Relaxed structures: V3Mo5

In V3Mo5, every V atom was replaced by Ti, Ta or W. Each began in the structure of V3Mo5, and the atoms and the lattice relaxed within its symmetry.

V3Mo5 (Im-3m), relaxed in optB88-vdW (VASP):
{"group": "Im-3m", "cell": {"a": 6.183}, "sites": [["Mo", "2a", 0, 0, 0], ["Mo", "8c", 0.25, 0.25, 0.25], ["V", "6b", 0, 0, 0.5]]}

Ti3Mo5 (Im-3m), relaxed in optB88-vdW (VASP):
{"group": "Im-3m", "cell": {"a": 6.305}, "sites": [["Mo", "2a", 0, 0, 0], ["Mo", "8c", 0.25, 0.25, 0.25], ["Ti", "6b", 0, 0, 0.5]]}

Ta3Mo5 (Im-3m), relaxed in optB88-vdW (VASP):
{"group": "Im-3m", "cell": {"a": 6.419}, "sites": [["Mo", "2a", 0, 0, 0], ["Mo", "8c", 0.25, 0.25, 0.25], ["Ta", "6b", 0, 0, 0.5]]}

W3Mo5 (Im-3m), relaxed in optB88-vdW (VASP):
{"group": "Im-3m", "cell": {"a": 6.332}, "sites": [["Mo", "2a", 0, 0, 0], ["Mo", "8c", 0.25, 0.25, 0.25], ["W", "6b", 0, 0, 0.5]]}

Ta3Mo5 (Im-3m), held on the lattice of V3Mo5, relaxed in r2SCAN (our DFT code):
{"group": "Im-3m", "cell": {"a": 6.166}, "sites": [["Mo", "2a", 0, 0, 0], ["Mo", "8c", 0.25, 0.25, 0.25], ["Ta", "6b", 0, 0, 0.5]]}

Ta3Mo5 (Im-3m), held on the lattice of V3Mo5, relaxed in PBEsol (our DFT code):
{"group": "Im-3m", "cell": {"a": 6.123}, "sites": [["Mo", "2a", 0, 0, 0], ["Mo", "8c", 0.25, 0.25, 0.25], ["Ta", "6b", 0, 0, 0.5]]}

Ta3Mo5 (Im-3m), held on the lattice of V3Mo5, relaxed in optB88-vdW (VASP):
{"group": "Im-3m", "cell": {"a": 6.183}, "sites": [["Mo", "2a", 0, 0, 0], ["Mo", "8c", 0.25, 0.25, 0.25], ["Ta", "6b", 0, 0, 0.5]]}
